Relaxed structures: Ga2AlN3

In Ga2AlN3, one N atom in 18 (site 3 of 6) was replaced by O, P or As. All runs used one cell of 36 atoms, in which the atoms and the lattice relaxed.

O substituting for N (site 3 of 6) in Ga2AlN3 (P3m1), 1 in 18, relaxed in PBE (VASP):
{"group": "P31m", "cell": {"a": 5.545, "c": 15.595}, "sites": [["Al", "1a", 0, 0, 0.4972], ["Al", "2b", "1/3", "2/3", 0.5011], ["Al", "3c", 0, 0.3446, 0.6642], ["Ga", "1a", 0, 0, 0.1675], ["Ga", "1a", 0, 0, 0.8299], ["Ga", "2b", "1/3", "2/3", 0.1675], ["Ga", "2b", "1/3", "2/3", 0.8297], ["Ga", "3c", 0, 0.3334, 0.9987], ["Ga", "3c", 0, 0.3336, 0.3362], ["N", "1a", 0, 0, 0.2963], ["N", "1a", 0, 0, 0.9556], ["N", "2b", "1/3", "2/3", 0.2961], ["N", "2b", "1/3", "2/3", 0.6247], ["N", "2b", "1/3", "2/3", 0.9556], ["N", "3c", 0, 0.3315, 0.7844], ["N", "3c", 0, 0.3323, 0.4675], ["N", "3c", 0, 0.3333, 0.1258], ["O", "1a", 0, 0, 0.624]]}

P substituting for N (site 3 of 6) in Ga2AlN3 (P3m1), 1 in 18, relaxed in PBE (VASP):
{"group": "P31m", "cell": {"a": 5.593, "c": 15.73}, "sites": [["Al", "1a", 0, 0, 0.4834], ["Al", "2b", "1/3", "2/3", 0.5001], ["Al", "3c", 0, 0.383, 0.6704], ["Ga", "1a", 0, 0, 0.1683], ["Ga", "1a", 0, 0, 0.8259], ["Ga", "2b", "1/3", "2/3", 0.1652], ["Ga", "2b", "1/3", "2/3", 0.8369], ["Ga", "3c", 0, 0.3296, 0.9998], ["Ga", "3c", 0, 0.3394, 0.3329], ["N", "1a", 0, 0, 0.2951], ["N", "1a", 0, 0, 0.9549], ["N", "2b", "1/3", "2/3", 0.2905], ["N", "2b", "1/3", "2/3", 0.6245], ["N", "2b", "1/3", "2/3", 0.9613], ["N", "3c", 0, 0.3311, 0.1256], ["N", "3c", 0, 0.3406, 0.4589], ["N", "3c", 0, 0.3452, 0.7919], ["P", "1a", 0, 0, 0.6272]]}

As substituting for N (site 3 of 6) in Ga2AlN3 (P3m1), 1 in 18, relaxed in PBE (VASP):
{"group": "P31m", "cell": {"a": 5.607, "c": 15.765}, "sites": [["Al", "1a", 0, 0, 0.48], ["Al", "2b", "1/3", "2/3", 0.4996], ["Al", "3c", 0, 0.3929, 0.6717], ["As", "1a", 0, 0, 0.6276], ["Ga", "1a", 0, 0, 0.1684], ["Ga", "1a", 0, 0, 0.8255], ["Ga", "2b", "1/3", "2/3", 0.1647], ["Ga", "2b", "1/3", "2/3", 0.8383], ["Ga", "3c", 0, 0.329, 0.0001], ["Ga", "3c", 0, 0.3406, 0.3321], ["N", "1a", 0, 0, 0.2952], ["N", "1a", 0, 0, 0.9549], ["N", "2b", "1/3", "2/3", 0.2897], ["N", "2b", "1/3", "2/3", 0.6242], ["N", "2b", "1/3", "2/3", 0.9623], ["N", "3c", 0, 0.3306, 0.1257], ["N", "3c", 0, 0.3416, 0.4578], ["N", "3c", 0, 0.3475, 0.7929]]}
